Relaxed structures: CoNiSi2

Biaxial strain was applied to CoNiSi2 in the (100) plane. Positive strain is tensile. Indices refer to the conventional cell of the ordered crystal (Pmn21). The atoms and the rest of the lattice relaxed, so that the only stress is the imposed one.

CoNiSi2 (Pmn21), -2% biaxial strain in the (100) plane, relaxed in PBE (VASP):
{"group": "Pmn2_1", "cell": {"a": 3.274, "b": 5.117, "c": 5.685}, "sites": [["Co", "2a", 0, 0.7567, 0.8059], ["Ni", "2a", 0, 0.2585, 0.6924], ["Si", "2a", 0, 0.4292, 0.0795], ["Si", "2a", 0, 0.9351, 0.4223]]}

CoNiSi2 (Pmn21), -1% biaxial strain in the (100) plane, relaxed in PBE (VASP):
{"group": "Pmn2_1", "cell": {"a": 3.214, "b": 5.169, "c": 5.743}, "sites": [["Co", "2a", 0, 0.7556, 0.8059], ["Ni", "2a", 0, 0.2575, 0.6925], ["Si", "2a", 0, 0.4301, 0.0759], ["Si", "2a", 0, 0.9362, 0.4257]]}

CoNiSi2 (Pmn21), +1% biaxial strain in the (100) plane, relaxed in PBE (VASP):
{"group": "Pmn2_1", "cell": {"a": 3.104, "b": 5.274, "c": 5.859}, "sites": [["Co", "2a", 0, 0.7541, 0.8058], ["Ni", "2a", 0, 0.2561, 0.6929], ["Si", "2a", 0, 0.4317, 0.0696], ["Si", "2a", 0, 0.9382, 0.4316]]}

CoNiSi2 (Pmn21), +2% biaxial strain in the (100) plane, relaxed in PBE (VASP):
{"group": "Pmn2_1", "cell": {"a": 3.052, "b": 5.326, "c": 5.917}, "sites": [["Co", "2a", 0, 0.7534, 0.8059], ["Ni", "2a", 0, 0.2555, 0.6931], ["Si", "2a", 0, 0.4324, 0.0669], ["Si", "2a", 0, 0.9393, 0.4341]]}

CoNiSi2 (Pmn21), +2% biaxial strain in the (100) plane, other dimensions held, relaxed in PBE (VASP):
{"group": "Pmn2_1", "cell": {"a": 3.159, "b": 5.326, "c": 5.917}, "sites": [["Co", "2a", 0, 0.7531, 0.8046], ["Ni", "2a", 0, 0.2551, 0.694], ["Si", "2a", 0, 0.4325, 0.0705], ["Si", "2a", 0, 0.9392, 0.431]]}
